Crystal record: Ge5SSe4 (C2/m)

Ge5SSe4 was derived from Pb5SSe4 (C2/m; itself made from PbSe by substitution) by replacing Pb by Ge.

We optimised the atoms and lattice with plane-wave r2SCAN in our DFT code, keeping the symmetry. For comparison we relaxed it with the hybrid HSE06 (our DFT code) and PBEsol (our DFT code).

Computing times, on virtual CPUs of a shared AMD EPYC server
Method | k-points | One run
r2SCAN (our DFT code) | 7×7×7 | 2.1 min on 1 CPU
r2SCAN (GPAW) | 7×7×7 | not given
PBEsol (our DFT code) | 7×7×7 | 85 s on 1 CPU
HSE06 (our DFT code) | 4×4×4 | 1.7 min on 2 CPUs
HSE12s (our DFT code) | 4×4×4 | 1.9 min on 2 CPUs
One run is the wall time to compute the 10-atom cell from scratch, at fixed geometry with those k-points, plus any analysis of its bands, orbitals and charges, which differs between methods. Semilocal runs correct the energies, forces and stresses of HSE06 (our DFT code) and HSE12s (our DFT code) for a coarse k-mesh, and a single run's time leaves them out.

A machine-learned potential finds that this structure, once disturbed, distorts and gains at least 24 meV per atom. The formation energy's elemental references include the S8 molecule. The HSE06 k-mesh is coarse, which can put its gap about 0.1 eV off.

The crystal is monoclinic (C2/m). Its primitive cell in JSON:
{"lattice_angstrom": [[0.0, -3.9448, 0.0], [-6.5359, 1.9724, -0.0003], [-1.7829, 1.9724, -8.4057]], "species": ["S", "Se", "Se", "Se", "Se", "Ge", "Ge", "Ge", "Ge", "Ge"], "fractional": [[0.5, 0.5, 0.5], [0.3017, 0.9061, 0.6974], [0.898, 0.6976, 0.0984], [0.102, 0.3024, 0.9016], [0.6983, 0.0939, 0.3026], [0.0974, 0.7901, 0.4046], [0.6966, 0.5989, 0.7944], [0.3034, 0.4011, 0.2056], [0.9026, 0.2099, 0.5954], [0.5, 0.0, 0.0]]}

The polar vibrations of monochalcogenides of Ge, Sn or Pb are sensitive to the pseudopotential, the basis and, with a narrow gap or none, the k-mesh. Under one functional, two programs can differ on them by tens of cm⁻¹, and even on whether the cell is stable, so a difference between methods needn't come from the functional. At 0 K, PBEsol finds it unstable, with imaginary vibration at the zone centre (down to 80i cm⁻¹).

Property | Method and value
Band gap (eV) | r2SCAN gives 0.00, HSE06 gives 0.16, PBEsol gives 0.00
Formation energy (eV/atom) | r2SCAN gives −0.136, HSE06 gives −0.142, PBEsol gives −0.246
Volume per atom (Å³) | r2SCAN gives 21.67, HSE06 gives 21.71, PBEsol gives 21.00
Bulk modulus (GPa) | PBEsol gives 67

It has no band gap in r2SCAN. GAM in the program VASP has no result, as its relaxation didn't settle in 14 steps.